Relaxed structures: Li2Mg2SbBi

In Li2Mg2SbBi, every Bi atom was replaced by P or As. Each began in the structure of Li2Mg2SbBi, and the atoms and the lattice relaxed within its symmetry.

Li2Mg2SbBi (P4mm), relaxed in PBEsol (VASP):
{"group": "P4mm", "cell": {"a": 4.497, "c": 7.179}, "sites": [["Bi", "1a", 0, 0, 0.3944], ["Li", "1a", 0, 0, 0.9979], ["Li", "1b", 0.5, 0.5, 0.2992], ["Mg", "2c", 0, 0.5, 0.6562], ["Sb", "1b", 0.5, 0.5, 0.908]]}

Li2Mg2SbBi (P4mm), relaxed in r2SCAN (VASP):
{"group": "P4mm", "cell": {"a": 4.537, "c": 7.225}, "sites": [["Bi", "1a", 0, 0, 0.4001], ["Li", "1a", 0, 0, 0.0065], ["Li", "1b", 0.5, 0.5, 0.2917], ["Mg", "2c", 0, 0.5, 0.6559], ["Sb", "1b", 0.5, 0.5, 0.9018]]}

Li2Mg2SbBi (P4mm), relaxed in LDA (GPAW):
{"group": "P4mm", "cell": {"a": 4.442, "c": 7.079}, "sites": [["Bi", "1a", 0, 0, 0.3943], ["Li", "1a", 0, 0, 0], ["Li", "1b", 0.5, 0.5, 0.2973], ["Mg", "2c", 0, 0.5, 0.6564], ["Sb", "1b", 0.5, 0.5, 0.9074]]}

Li2Mg2SbBi (P4mm), relaxed in SCAN (VASP):
{"group": "P4mm", "cell": {"a": 4.533, "c": 7.221}, "sites": [["Bi", "1a", 0, 0, 0.3981], ["Li", "1a", 0, 0, 0.0029], ["Li", "1b", 0.5, 0.5, 0.2947], ["Mg", "2c", 0, 0.5, 0.6565], ["Sb", "1b", 0.5, 0.5, 0.9031]]}

Li2Mg2SbBi (P4mm), relaxed in PBEsol+D3 (SIESTA):
{"group": "P4mm", "cell": {"a": 4.459, "c": 7.148}, "sites": [["Bi", "1a", 0, 0, 0.3898], ["Li", "1a", 0, 0, 0.9947], ["Li", "1b", 0.5, 0.5, 0.3031], ["Mg", "2c", 0, 0.5, 0.6562], ["Sb", "1b", 0.5, 0.5, 0.9118]]}

Li2Mg2SbP (P4mm), unstable to distortion according to a learned potential, relaxed in PBEsol (VASP):
{"group": "P4mm", "cell": {"a": 4.317, "c": 6.792}, "sites": [["Li", "1a", 0, 0, 0.0356], ["Li", "1b", 0.5, 0.5, 0.2952], ["Mg", "2c", 0, 0.5, 0.6328], ["P", "1a", 0, 0, 0.4149], ["Sb", "1b", 0.5, 0.5, 0.9007]]}

Li2Mg2SbP (P4mm), unstable to distortion according to a learned potential, relaxed in r2SCAN (VASP):
{"group": "P4mm", "cell": {"a": 4.353, "c": 6.811}, "sites": [["Li", "1a", 0, 0, 0.0406], ["Li", "1b", 0.5, 0.5, 0.2905], ["Mg", "2c", 0, 0.5, 0.6325], ["P", "1a", 0, 0, 0.4195], ["Sb", "1b", 0.5, 0.5, 0.8962]]}

Li2Mg2SbP (P4mm), unstable to distortion according to a learned potential, relaxed in LDA (GPAW):
{"group": "P4mm", "cell": {"a": 4.263, "c": 6.704}, "sites": [["Li", "1a", 0, 0, 0.0357], ["Li", "1b", 0.5, 0.5, 0.2946], ["Mg", "2c", 0, 0.5, 0.6332], ["P", "1a", 0, 0, 0.4143], ["Sb", "1b", 0.5, 0.5, 0.9009]]}

Li2Mg2SbP (P4mm), unstable to distortion according to a learned potential, relaxed in SCAN (VASP):
{"group": "P4mm", "cell": {"a": 4.341, "c": 6.802}, "sites": [["Li", "1a", 0, 0, 0.0405], ["Li", "1b", 0.5, 0.5, 0.2924], ["Mg", "2c", 0, 0.5, 0.6323], ["P", "1a", 0, 0, 0.4178], ["Sb", "1b", 0.5, 0.5, 0.8966]]}

Li2Mg2SbP (P4mm), unstable to distortion according to a learned potential, relaxed in PBEsol+D3 (SIESTA):
{"group": "P4mm", "cell": {"a": 4.28, "c": 6.763}, "sites": [["Li", "1a", 0, 0, 0.0304], ["Li", "1b", 0.5, 0.5, 0.2981], ["Mg", "2c", 0, 0.5, 0.6338], ["P", "1a", 0, 0, 0.4107], ["Sb", "1b", 0.5, 0.5, 0.9051]]}

Li2Mg2SbAs (P4mm), unstable to distortion according to a learned potential, relaxed in PBEsol (VASP):
{"group": "P4mm", "cell": {"a": 4.36, "c": 6.892}, "sites": [["As", "1a", 0, 0, 0.4091], ["Li", "1a", 0, 0, 0.0261], ["Li", "1b", 0.5, 0.5, 0.2964], ["Mg", "2c", 0, 0.5, 0.6389], ["Sb", "1b", 0.5, 0.5, 0.9025]]}

Li2Mg2SbAs (P4mm), unstable to distortion according to a learned potential, relaxed in r2SCAN (VASP):
{"group": "P4mm", "cell": {"a": 4.397, "c": 6.912}, "sites": [["As", "1a", 0, 0, 0.4142], ["Li", "1a", 0, 0, 0.033], ["Li", "1b", 0.5, 0.5, 0.2907], ["Mg", "2c", 0, 0.5, 0.6383], ["Sb", "1b", 0.5, 0.5, 0.8974]]}

Li2Mg2SbAs (P4mm), unstable to distortion according to a learned potential, relaxed in LDA (GPAW):
{"group": "P4mm", "cell": {"a": 4.304, "c": 6.796}, "sites": [["As", "1a", 0, 0, 0.4089], ["Li", "1a", 0, 0, 0.0266], ["Li", "1b", 0.5, 0.5, 0.2953], ["Mg", "2c", 0, 0.5, 0.6392], ["Sb", "1b", 0.5, 0.5, 0.9027]]}

Li2Mg2SbAs (P4mm), unstable to distortion according to a learned potential, relaxed in SCAN (VASP):
{"group": "P4mm", "cell": {"a": 4.387, "c": 6.916}, "sites": [["As", "1a", 0, 0, 0.414], ["Li", "1a", 0, 0, 0.0325], ["Li", "1b", 0.5, 0.5, 0.2912], ["Mg", "2c", 0, 0.5, 0.6383], ["Sb", "1b", 0.5, 0.5, 0.8976]]}

Li2Mg2SbAs (P4mm), unstable to distortion according to a learned potential, relaxed in PBEsol+D3 (SIESTA):
{"group": "P4mm", "cell": {"a": 4.318, "c": 6.855}, "sites": [["As", "1a", 0, 0, 0.405], ["Li", "1a", 0, 0, 0.0212], ["Li", "1b", 0.5, 0.5, 0.2993], ["Mg", "2c", 0, 0.5, 0.6397], ["Sb", "1b", 0.5, 0.5, 0.907]]}
